Triclinic La3CrReO9 from first principles

The starting structure is that of La3Re2O9 (P-1), with the Re on one of its sites replaced by Cr.

Method
VASP relaxed the atoms and the lattice in PBE+U, with PBE PAW potentials (O, Cr_pv, La, Re), a 520 eV cutoff, Gaussian smearing of 0.05 eV, U = 3.7 eV on Cr d and 4×4×2 k-points along the computed cell's own vectors. r2SCAN was run once at that geometry, with no U, from the same starting spins. Its potential for Cr has the 3p shell in the core. The spins are collinear and spin–orbit coupling is left out, so no moment has an orbital part. An atom's moment is the part within a sphere round it, so the atoms' moments needn't add up to the cell's. In a test, such moments on V to Ni lay typically 0.2 to 0.4 μB from measured ordered moments. In a test, a search of spin orders like the one below ended with antiparallel spins for three in four known antiferromagnets, and with parallel ones for seven in eight ferromagnets.

Computing times, on virtual CPUs of a shared Intel Xeon server
Method | k-points | Work | Runs | Total CPU time
PBE+U (VASP) | 4×4×2 | 1 cell of 28 atoms, relaxed | 13 | 19 h
r2SCAN (VASP) | 4×4×2 | 1 cell of 28 atoms, fixed geometry | 1 | 6.8 h
A total includes any relaxation, mostly from another method's geometry, and further runs for band edges, spin states, other properties or references, whose cells and meshes can differ.

The PBE+U formation energy is against the pure elements, each relaxed by the same method but with no U on Cr. It includes the fitted corrections of Wang et al. (2021) that the Materials Project uses: −0.687 eV for each O and −1.999 eV for each Cr. In a test on known compounds, such values lay typically 0.05 eV per atom from measured enthalpies, and over 0.18 in one case of ten. It doesn't show whether the crystal is stable against other compounds.

Results
Property | Method and value
Net spin moment of the 28-atom cell | PBE+U gives 0.00 μB, r2SCAN gives 0.00 μB
Formation energy | PBE+U gives −3.080 eV/atom
Volume | PBE+U gives 14.23 Å³ per atom

In PBE+U the state given has antiparallel spins that cancel, and a gap at the computed k-points. Its spins started with sizes of 4 μB on Cr. The crystal was first relaxed from a start with parallel spins, and one other pattern of signs was then tried at that geometry. That lay 98 meV per atom of Cr below the first state, so it was relaxed in its turn and is the one given. The first had parallel spins, with a net moment of 6.00 μB for this cell. An order that wasn't tried may lie lower. The relaxation kept the symmetry of the atoms and their starting spins. Any distortions of under 0.02 Å were then averaged out.

Structure
The crystal is triclinic (P-1). Its 28-atom cell in POSCAR format:
La3CrReO9
1.0
5.6577 0.0285 -0.0612
2.4728 6.5367 0.044
2.6572 1.6716 10.7857
O Cr La Re
18 2 6 2
Direct
0.3989 0.3265 0.5886
0.6011 0.6735 0.4114
0.8628 0.6795 0.0677
0.1372 0.3205 0.9323
0.2876 0.9255 0.577
0.7124 0.0745 0.423
0.6434 0.0208 0.1805
0.3566 0.9792 0.8195
0.0738 0.6283 0.7126
0.9262 0.3717 0.2874
0.4057 0.4202 0.3282
0.5943 0.5798 0.6718
0.8166 0.0077 0.807
0.1834 0.9923 0.193
0.1052 0.7152 0.468
0.8948 0.2848 0.532
0.6129 0.3469 0.917
0.3871 0.6531 0.083
0.4842 0.1465 0.8887
0.5158 0.8535 0.1113
0.6979 0.9116 0.639
0.3021 0.0884 0.361
0.0075 0.7193 0.2544
0.9925 0.2807 0.7456
0.2098 0.6704 0.9001
0.7902 0.3296 0.0999
0.344 0.6354 0.5715
0.656 0.3646 0.4285

Spin moments in μB, in the same order of atoms:
PBE+U: 0.00 0.00 0.03 −0.03 0.00 0.00 0.04 −0.04 0.00 0.00 0.00 0.00 −0.04 0.04 0.00 0.00 −0.04 0.04 2.83 −2.83 0.00 0.00 0.00 0.00 0.00 0.00 0.00 0.00
r2SCAN: 0.00 0.00 0.02 −0.02 0.00 0.00 0.03 −0.03 0.00 0.00 0.00 0.00 −0.03 0.03 0.00 0.00 −0.03 0.03 2.64 −2.64 0.00 0.00 0.00 0.00 0.00 0.00 0.01 0.00